Relaxed structures from a DFT study of B on N's site in AlN (P63mc)

They can include metastable forms, forms that only their symmetry keeps from distorting, and reference structures, such as a clean host or a free molecule. Many lattices were held, and may come from another functional.

A supercell with the defect (36 Al, 1 B and 35 N atoms, charge -2), relaxed in r2SCAN:
72
Lattice="9.3154 0 0 4.6577 8.0673 0 0 0 9.952" pbc="T T T"
Al 3.086 1.78 0.014
Al 6.23 1.78 0.014
Al 9.316 1.793 0.05
Al 4.658 4.482 0.037
Al 7.785 4.472 0.014
Al 10.847 4.472 0.014
Al 6.212 7.194 0.014
Al 9.316 7.171 0.018
Al 12.419 7.195 0.014
N 3.158 1.779 1.903
N 6.154 1.779 1.903
N 4.656 4.48 1.926
N 7.744 4.533 1.903
N 10.883 4.533 1.903
N 6.246 7.127 1.903
N 12.381 7.127 1.903
N 9.313 7.169 1.919
B 9.313 1.791 2.019
Al 1.598 0.87 2.519
Al 4.658 0.893 2.505
Al 7.718 0.87 2.519
Al 3.08 3.571 2.483
Al 6.235 3.571 2.483
Al 9.316 3.637 2.519
Al 4.658 6.303 2.483
Al 7.765 6.276 2.505
Al 10.866 6.276 2.505
N 4.661 0.895 4.407
N 3.106 3.587 4.395
N 6.215 3.587 4.395
N 4.661 6.279 4.395
N 7.768 6.278 4.407
N 10.868 6.278 4.407
N 1.636 0.852 4.453
N 7.685 0.852 4.454
N 9.318 3.681 4.454
Al 9.316 1.793 4.696
Al 3.119 1.793 4.999
Al 6.198 1.793 4.999
Al 4.658 4.482 4.972
Al 7.757 4.493 4.999
Al 10.875 4.493 4.999
Al 6.217 7.16 4.999
Al 9.316 7.171 4.99
Al 12.414 7.16 4.999
N 9.313 1.791 6.774
N 3.12 1.804 6.888
N 6.191 1.804 6.888
N 4.656 4.48 6.883
N 7.741 4.488 6.888
N 10.886 4.488 6.888
N 6.205 7.148 6.888
N 12.421 7.148 6.888
N 9.313 7.169 6.888
Al 1.533 0.908 7.412
Al 7.783 0.908 7.412
Al 9.316 3.563 7.412
Al 4.658 0.898 7.487
Al 3.108 3.587 7.488
Al 6.208 3.587 7.488
Al 4.658 6.271 7.488
Al 7.761 6.273 7.487
Al 10.87 6.273 7.487
N 1.572 0.889 9.294
N 7.749 0.889 9.294
N 9.318 3.607 9.294
N 4.66 0.895 9.372
N 3.11 3.589 9.383
N 6.211 3.589 9.383
N 4.66 6.275 9.383
N 7.769 6.278 9.372
N 10.868 6.279 9.372

A supercell with the defect (96 Al, 1 B and 95 N atoms, charge -2), relaxed in r2SCAN:
192
Lattice="12.4205 0 0 6.2102 10.7565 0 0 0 14.928" pbc="T T T"
Al 3.092 1.784 0.018
Al 6.21 1.789 0.013
Al 9.328 1.784 0.018
Al 4.651 4.478 0.021
Al 7.77 4.478 0.021
Al 10.882 4.475 0.018
Al 13.959 4.475 0.018
Al 6.21 7.18 0.021
Al 9.319 7.173 0.013
Al 12.421 7.168 0.011
Al 15.522 7.173 0.013
Al 7.764 9.876 0.018
Al 10.865 9.862 0.011
Al 13.976 9.862 0.011
Al 17.077 9.876 0.018
Al 12.42 1.793 0.099
N 3.184 1.782 1.903
N 6.21 1.791 1.908
N 9.236 1.781 1.903
N 4.655 4.48 1.916
N 7.765 4.48 1.917
N 10.838 4.555 1.903
N 14.003 4.555 1.903
N 6.21 7.174 1.917
N 9.316 7.171 1.908
N 12.42 7.182 1.913
N 15.524 7.171 1.908
N 7.811 9.797 1.903
N 17.029 9.797 1.903
N 10.878 9.854 1.913
N 13.962 9.853 1.913
B 12.42 1.792 2.084
Al 1.626 0.855 2.516
Al 4.681 0.892 2.507
Al 7.739 0.892 2.507
Al 10.795 0.854 2.516
Al 3.077 3.569 2.492
Al 6.211 3.583 2.495
Al 9.345 3.568 2.492
Al 12.421 3.669 2.516
Al 4.656 6.276 2.495
Al 7.766 6.276 2.495
Al 10.86 6.297 2.507
Al 13.981 6.297 2.507
Al 9.331 8.946 2.507
Al 15.51 8.945 2.507
Al 6.21 8.998 2.492
Al 12.42 8.963 2.505
N 4.678 0.893 4.409
N 7.743 0.893 4.409
N 3.105 3.586 4.402
N 6.211 3.585 4.4
N 9.317 3.585 4.402
N 4.658 6.276 4.4
N 7.764 6.275 4.4
N 10.862 6.294 4.409
N 13.98 6.294 4.409
N 9.329 8.949 4.409
N 15.513 8.948 4.409
N 6.211 8.965 4.402
N 12.421 8.964 4.406
N 1.65 0.841 4.45
N 10.772 0.841 4.45
N 12.421 3.697 4.45
Al 12.42 1.793 4.558
Al 3.122 1.79 5.002
Al 6.21 1.794 4.995
Al 9.298 1.79 5.002
Al 4.655 4.48 4.978
Al 7.766 4.48 4.978
Al 10.862 4.498 5.002
Al 13.979 4.498 5.002
Al 6.21 7.175 4.978
Al 9.315 7.17 4.994
Al 12.421 7.17 4.991
Al 15.527 7.17 4.995
Al 7.774 9.847 5.002
Al 17.067 9.847 5.002
Al 10.868 9.86 4.991
Al 13.973 9.86 4.991
N 12.42 1.792 6.811
N 3.123 1.801 6.899
N 6.21 1.795 6.895
N 9.297 1.801 6.899
N 4.662 4.484 6.883
N 7.758 4.484 6.883
N 10.851 4.493 6.899
N 13.989 4.493 6.899
N 6.21 7.165 6.883
N 9.313 7.169 6.895
N 12.42 7.172 6.893
N 15.527 7.169 6.895
N 7.764 9.84 6.899
N 17.076 9.84 6.899
N 10.869 9.859 6.893
N 13.971 9.859 6.893
Al 1.527 0.911 7.408
Al 10.893 0.911 7.408
Al 12.421 3.556 7.408
Al 4.658 0.897 7.478
Al 7.763 0.897 7.478
Al 3.11 3.588 7.474
Al 6.211 3.588 7.473
Al 9.311 3.588 7.474
Al 4.66 6.274 7.473
Al 7.761 6.274 7.473
Al 10.867 6.274 7.478
Al 13.974 6.274 7.478
Al 6.21 8.959 7.474
Al 9.315 8.963 7.478
Al 12.421 8.964 7.476
Al 15.526 8.963 7.478
N 1.555 0.896 9.338
N 10.866 0.896 9.338
N 12.421 3.588 9.338
N 4.663 0.894 9.374
N 7.759 0.894 9.374
N 3.112 3.589 9.37
N 6.211 3.588 9.374
N 9.31 3.589 9.37
N 4.66 6.274 9.374
N 7.762 6.274 9.374
N 10.868 6.28 9.374
N 13.974 6.28 9.374
N 6.211 8.957 9.37
N 9.32 8.962 9.374
N 12.421 8.964 9.374
N 15.522 8.961 9.375
Al 3.099 1.79 9.942
Al 9.322 1.79 9.942
Al 12.421 1.793 9.92
Al 10.873 4.477 9.942
Al 13.968 4.477 9.942
Al 7.762 9.867 9.942
Al 17.08 9.867 9.942
Al 6.21 1.793 9.964
Al 4.657 4.481 9.966
Al 7.764 4.481 9.966
Al 6.21 7.172 9.966
Al 9.315 7.171 9.964
Al 12.421 7.171 9.963
Al 15.526 7.171 9.964
Al 10.868 9.86 9.963
Al 13.973 9.86 9.963
N 3.107 1.794 11.838
N 9.313 1.794 11.838
N 12.42 1.792 11.818
N 10.865 4.482 11.838
N 13.976 4.482 11.838
N 7.762 9.857 11.838
N 17.078 9.857 11.838
N 6.21 1.794 11.859
N 4.658 4.482 11.863
N 7.762 4.482 11.863
N 6.21 7.17 11.863
N 9.313 7.17 11.859
N 12.42 7.172 11.856
N 15.527 7.169 11.859
N 10.869 9.859 11.856
N 13.971 9.859 11.857
Al 1.548 0.899 12.436
Al 4.653 0.898 12.448
Al 7.768 0.898 12.448
Al 10.873 0.899 12.436
Al 3.099 3.582 12.448
Al 9.322 3.582 12.448
Al 12.421 3.58 12.436
Al 10.869 6.269 12.448
Al 13.972 6.269 12.448
Al 6.21 8.972 12.448
Al 9.311 8.967 12.448
Al 15.53 8.967 12.448
Al 6.211 3.585 12.458
Al 4.658 6.275 12.458
Al 7.763 6.275 12.458
Al 12.421 8.964 12.454
N 1.569 0.888 14.303
N 4.662 0.895 14.339
N 7.76 0.895 14.339
N 10.852 0.888 14.303
N 3.103 3.585 14.345
N 9.319 3.584 14.345
N 12.421 3.604 14.303
N 10.868 6.279 14.339
N 13.974 6.279 14.339
N 6.211 8.967 14.345
N 9.319 8.962 14.339
N 12.421 8.964 14.348
N 15.523 8.962 14.339
N 6.211 3.587 14.353
N 4.659 6.275 14.353
N 7.763 6.275 14.353

A supercell with the defect (36 Al, 1 B and 35 N atoms, charge -2), relaxed in HSE06 with r2SCAN's correction to the forces for the k-mesh:
72
Lattice="9.3133 0 0 4.6567 8.0656 0 0 0 9.9491" pbc="T T T"
Al 3.085 1.779 0.015
Al 6.23 1.779 0.015
Al 9.314 1.792 0.041
Al 4.657 4.481 0.038
Al 7.783 4.47 0.015
Al 10.845 4.47 0.015
Al 6.211 7.194 0.015
Al 9.314 7.17 0.018
Al 12.417 7.194 0.015
N 3.157 1.778 1.903
N 6.152 1.778 1.903
N 4.655 4.479 1.927
N 7.742 4.532 1.903
N 10.88 4.532 1.903
N 6.245 7.125 1.903
N 12.378 7.125 1.903
N 9.311 7.167 1.918
B 9.311 1.79 2.009
Al 1.596 0.871 2.517
Al 4.657 0.893 2.504
Al 7.717 0.871 2.517
Al 3.079 3.57 2.482
Al 6.235 3.57 2.482
Al 9.313 3.635 2.517
Al 4.657 6.302 2.482
Al 7.764 6.275 2.504
Al 10.863 6.274 2.504
N 4.66 0.895 4.406
N 3.106 3.586 4.394
N 6.213 3.586 4.394
N 4.66 6.277 4.394
N 7.767 6.277 4.406
N 10.866 6.277 4.406
N 1.633 0.854 4.454
N 7.686 0.853 4.454
N 9.316 3.677 4.454
Al 9.314 1.793 4.712
Al 3.118 1.793 4.997
Al 6.197 1.793 4.997
Al 4.657 4.481 4.97
Al 7.755 4.492 4.997
Al 10.873 4.492 4.997
Al 6.216 7.159 4.997
Al 9.314 7.17 4.99
Al 12.412 7.158 4.997
N 9.311 1.79 6.774
N 3.12 1.804 6.886
N 6.189 1.804 6.886
N 4.655 4.479 6.881
N 7.739 4.487 6.886
N 10.884 4.487 6.886
N 6.204 7.146 6.886
N 12.419 7.145 6.886
N 9.311 7.167 6.887
Al 1.534 0.906 7.408
Al 7.779 0.906 7.408
Al 9.314 3.564 7.408
Al 4.657 0.898 7.486
Al 3.107 3.586 7.486
Al 6.206 3.586 7.486
Al 4.657 6.27 7.486
Al 7.759 6.272 7.486
Al 10.868 6.272 7.486
N 1.573 0.888 9.288
N 7.746 0.888 9.288
N 9.316 3.608 9.287
N 4.66 0.895 9.37
N 3.109 3.588 9.381
N 6.21 3.588 9.381
N 4.659 6.273 9.381
N 7.767 6.277 9.37
N 10.866 6.277 9.37

A supercell with the defect (36 Al, 1 B and 35 N atoms, charge -2), relaxed in PBEsol with r2SCAN's correction to the forces for the k-mesh:
72
Lattice="9.3391 0 0 4.6695 8.0879 0 0 0 9.9644" pbc="T T T"
Al 3.093 1.784 0.013
Al 6.248 1.784 0.013
Al 9.34 1.798 0.046
Al 4.67 4.494 0.04
Al 7.806 4.482 0.013
Al 10.874 4.482 0.012
Al 6.227 7.215 0.013
Al 9.34 7.189 0.018
Al 12.452 7.215 0.013
N 3.165 1.782 1.905
N 6.169 1.783 1.905
N 4.667 4.491 1.933
N 7.764 4.544 1.905
N 10.91 4.544 1.905
N 6.261 7.146 1.905
N 12.412 7.145 1.906
N 9.337 7.187 1.923
B 9.337 1.795 2.025
Al 1.606 0.87 2.522
Al 4.67 0.895 2.508
Al 7.733 0.87 2.522
Al 3.087 3.579 2.485
Al 6.253 3.579 2.485
Al 9.339 3.652 2.522
Al 4.67 6.321 2.485
Al 7.785 6.292 2.507
Al 10.893 6.292 2.508
N 4.673 0.898 4.413
N 3.114 3.596 4.4
N 6.231 3.596 4.4
N 4.673 6.295 4.401
N 7.788 6.295 4.413
N 10.896 6.294 4.413
N 1.641 0.855 4.461
N 7.705 0.854 4.461
N 9.342 3.69 4.461
Al 9.34 1.798 4.7
Al 3.128 1.799 5.006
Al 6.213 1.798 5.006
Al 4.67 4.494 4.976
Al 7.775 4.505 5.006
Al 10.904 4.505 5.006
Al 6.233 7.177 5.006
Al 9.34 7.189 4.997
Al 12.446 7.177 5.006
N 9.337 1.795 6.773
N 3.128 1.809 6.899
N 6.206 1.809 6.899
N 4.667 4.491 6.892
N 7.759 4.499 6.899
N 10.914 4.499 6.899
N 6.22 7.164 6.899
N 9.337 7.187 6.899
N 12.453 7.164 6.899
Al 1.536 0.91 7.415
Al 7.803 0.91 7.415
Al 9.339 3.571 7.415
Al 4.669 0.9 7.497
Al 3.117 3.596 7.498
Al 6.223 3.596 7.498
Al 4.669 6.286 7.498
Al 7.781 6.289 7.497
Al 10.897 6.289 7.497
N 1.575 0.892 9.302
N 7.77 0.893 9.302
N 9.342 3.615 9.301
N 4.673 0.898 9.386
N 3.118 3.598 9.398
N 6.227 3.598 9.397
N 4.673 6.291 9.397
N 7.788 6.295 9.386
N 10.896 6.295 9.386
